Relaxed structures: Sn2Si3C4Ge

In Sn2Si3C4Ge, every Sn atom was replaced by Zr, Nb, Hf or Pb. Each began in the structure of Sn2Si3C4Ge, and the atoms and the lattice relaxed within its symmetry.

Pb2Si3C4Ge (R3m), held on the lattice of Sn2Si3C4Ge, relaxed in rev-vdW-DF2 (VASP):
{"group": "R3m", "cell": {"a": 3.186, "c": 50.61}, "sites": [["C", "3a", 0, 0, 0.1453], ["C", "3a", 0, 0, 0.5951], ["C", "3a", 0, 0, 0.8806], ["C", "3a", 0, 0, 0.977], ["Ge", "3a", 0, 0, 0.4185], ["Pb", "3a", 0, 0, 0.0244], ["Pb", "3a", 0, 0, 0.1912], ["Si", "3a", 0, 0, 0.4672], ["Si", "3a", 0, 0, 0.6333], ["Si", "3a", 0, 0, 0.9173]]}
